Relaxed structures: SnS

Films of SnS were cut with (001), (100) or (110) faces. Each has the bulk's composition, and bare surfaces. The in-plane lattice was held at the bulk's, and all atoms relaxed.

SnS (P4/nmm), relaxed in PBEsol (our DFT code):
{"group": "P4/nmm", "origin": 2, "cell": {"a": 4.06, "c": 5.74}, "sites": [["S", "2c", 0.25, 0.25, 0.2477], ["Sn", "2c", 0.25, 0.25, 0.7513]]}

SnS (P4/nmm), relaxed in r2SCAN (our DFT code) (doubtful: it relaxed to a cell whose proportions differ from the given one's by over 8%):
{"group": "P4/nmm", "origin": 2, "cell": {"a": 4.07, "c": 6.455}, "sites": [["S", "2c", 0.25, 0.25, 0.3336], ["Sn", "2c", 0.25, 0.25, 0.73]]}

SnS (P4/nmm), relaxed in r2SCAN-L (VASP) (doubtful: it relaxed to a cell whose proportions differ from the given one's by over 8%):
{"group": "P4/nmm", "origin": 2, "cell": {"a": 4.065, "c": 6.405}, "sites": [["S", "2c", 0.25, 0.25, 0.3339], ["Sn", "2c", 0.25, 0.25, 0.7343]]}

The (001) surface of SnS (P4/nmm), 11.8 Å film, relaxed in PBEsol (our DFT code):
8
Lattice="4.0616 0 0 0 4.0616 0 0 0 21.8306" pbc="T T F"
Sn 0 2.031 6.501
S 2.031 0 6.724
S 0 2.031 9.075
Sn 2.031 0 9.304
Sn 0 2.031 12.527
S 2.031 0 12.755
S 0 2.031 15.107
Sn 2.031 0 15.33

The (001) surface of SnS (P4/nmm), 11.8 Å film, relaxed in r2SCAN (our DFT code):
8
Lattice="4.0706 0 0 0 4.0706 0 0 0 21.8306" pbc="T T F"
Sn 0 2.035 6.209
S 2.035 0 6.609
S 0 2.035 8.76
Sn 2.035 0 9.164
Sn 0 2.035 12.667
S 2.035 0 13.071
S 0 2.035 15.221
Sn 2.035 0 15.622

The (001) surface of SnS (P4/nmm), 11.8 Å film, relaxed in r2SCAN-L (VASP):
8
Lattice="4.0646 0 0 0 4.0646 0 0 0 21.8306" pbc="T T F"
Sn 0 2.032 6.196
S 2.032 0 6.627
S 0 2.032 8.752
Sn 2.032 0 9.186
Sn 0 2.032 12.645
S 2.032 0 13.079
S 0 2.032 15.204
Sn 2.032 0 15.634

The (100) surface of SnS (P4/nmm), 10.4 Å film, relaxed in PBEsol (our DFT code):
10
Lattice="4.0616 0 0 0 5.7547 0 0 0 21.3382" pbc="T T F"
Sn 0 4.579 6.631
S 0 1.334 6.819
S 2.031 4.351 8.441
Sn 2.031 1.439 8.598
S 0 1.033 10.669
Sn 0 4.329 10.669
Sn 2.031 1.439 12.74
S 2.031 4.351 12.898
S 0 1.334 14.519
Sn 0 4.579 14.707

The (100) surface of SnS (P4/nmm), 10.4 Å film, relaxed in r2SCAN (our DFT code):
10
Lattice="4.0706 0 0 0 6.4595 0 0 0 21.3382" pbc="T T F"
Sn 0 5.302 6.632
S 0 1.308 6.776
S 2.035 5.202 8.444
Sn 2.035 1.474 8.583
S 0 0.843 10.669
Sn 0 4.878 10.669
Sn 2.035 1.474 12.756
S 2.035 5.202 12.894
S 0 1.308 14.562
Sn 0 5.302 14.706

The (100) surface of SnS (P4/nmm), 10.4 Å film, relaxed in r2SCAN-L (VASP):
10
Lattice="4.0646 0 0 0 6.4042 0 0 0 21.3382" pbc="T T F"
Sn 0 5.246 6.607
S 0 1.315 6.76
S 2.032 5.148 8.424
Sn 2.032 1.481 8.57
S 0 0.828 10.669
Sn 0 4.808 10.669
Sn 2.032 1.481 12.768
S 2.032 5.148 12.914
S 0 1.315 14.578
Sn 0 5.246 14.731

The (110) surface of SnS (P4/nmm), 8.8 Å film, relaxed in PBEsol (our DFT code):
12
Lattice="5.7547 0 0 0 5.7439 0 0 0 18.896" pbc="T T F"
Sn 1.306 1.436 6.668
S 4.453 1.436 6.694
S 1.302 4.308 6.694
Sn 4.449 4.308 6.668
S 1.389 1.436 9.448
Sn 4.306 1.436 9.448
Sn 1.449 4.308 9.448
S 4.365 4.308 9.448
Sn 1.306 1.436 12.228
S 4.453 1.436 12.202
S 1.302 4.308 12.202
Sn 4.449 4.308 12.228

The (110) surface of SnS (P4/nmm), 8.8 Å film, relaxed in r2SCAN (our DFT code):
12
Lattice="6.4595 0 0 0 5.7568 0 0 0 18.896" pbc="T T F"
Sn 1.377 1.439 6.706
S 5.334 1.439 6.679
S 1.125 4.318 6.679
Sn 5.083 4.318 6.706
S 1.096 1.439 9.448
Sn 4.906 1.439 9.448
Sn 1.554 4.318 9.448
S 5.364 4.318 9.448
Sn 1.377 1.439 12.19
S 5.334 1.439 12.217
S 1.125 4.318 12.217
Sn 5.083 4.318 12.19
